Computed properties of TeAsCl (C2/m)

This crystal was built from TeAsI (C2/m) by replacing I by Cl.

Method
VASP relaxed the cell in HSE06+D3, with PBE PAW potentials (Cl, As, Te_GW), a 370 eV cutoff, Gaussian smearing of 0.02 eV, 25% exact exchange screened at 0.2 1/Å, and energies, forces and stresses corrected to twice the k-points along each axis by r2SCAN's change. A copy was also relaxed with r2SCAN+D3(BJ) (VASP) and the machine-learned potential PET-OMat-S+D3(BJ).

Computing times, on virtual CPUs of a shared Intel Xeon server
Method | k-points | One run
HSE06+D3 (VASP) | 4×4×4 | 3.6 min on 8 CPUs
r2SCAN+D3(BJ) (VASP) | 7×7×7 | 3.9 min on 1 CPU
LAK (VASP) | 7×7×7 | 4.2 min on 1 CPU
MGGAC (VASP) | 7×7×7 | 3.4 min on 1 CPU
B1WC (VASP) | 4×4×4 | 2.5 min on 8 CPUs
G0W0@PBE (VASP) | 4×4×4 | 54 min on 16 CPUs
evGW0@r2SCAN (VASP) | 3×3×3 | 11 min on 16 CPUs
PET-OMat-S+D3(BJ) | n/a | under 1 s on 1 CPU
One run is the wall time to compute the 6-atom cell from scratch, at fixed geometry with those k-points, plus any analysis of its bands, orbitals and charges, which differs between methods. Semilocal runs correct the energies, forces and stresses of HSE06+D3 (VASP) for a coarse k-mesh, and a single run's time leaves them out.

A machine-learned potential finds that this structure, once disturbed, distorts and gains at least 9 meV per atom. Spin-orbit coupling is left out of the properties listed below, though the crystal holds Te. HSE06+D3 (VASP): In tests on layered crystals, this functional mostly had a layer's own lattice within 1%, but put the layers 2 to 3% too far apart. The HSE06+D3 k-mesh is coarse, which can put its gap about 0.05 eV off.

Structure
data_TeAsCl
_symmetry_space_group_name_H-M 'C2/m'
_symmetry_Int_Tables_number 12
_cell_length_a 12.995
_cell_length_b 3.872
_cell_length_c 8.428
_cell_angle_alpha 90
_cell_angle_beta 130.05
_cell_angle_gamma 90
loop_
_atom_site_label
_atom_site_fract_x
_atom_site_fract_y
_atom_site_fract_z
As1 0.1184 0 0.4869
Te1 0.1947 0 0.2628
Cl1 0.4369 0 0.2185

Properties
Method | Band gap (eV) | Formation energy (eV/atom) | Volume per atom (Å³) | Harmonic-mean electron mass (m_e)
HSE06+D3 | 0.68 | n/a | 27.05 | 0.288
r2SCAN+D3(BJ) | 0.28 | −0.354 | 26.69 | n/a
PET-OMat-S+D3(BJ) | n/a | −0.417 | 26.34 | n/a

In HSE06+D3 the gap is indirect; the valence edge is mainly Te p and As p. The self-consistent evGW0@r2SCAN in the program VASP gives a band gap of 0.95 eV.

Stability
At 0 K, PET-OMat-S+D3(BJ) finds almost no stiffness against one strain.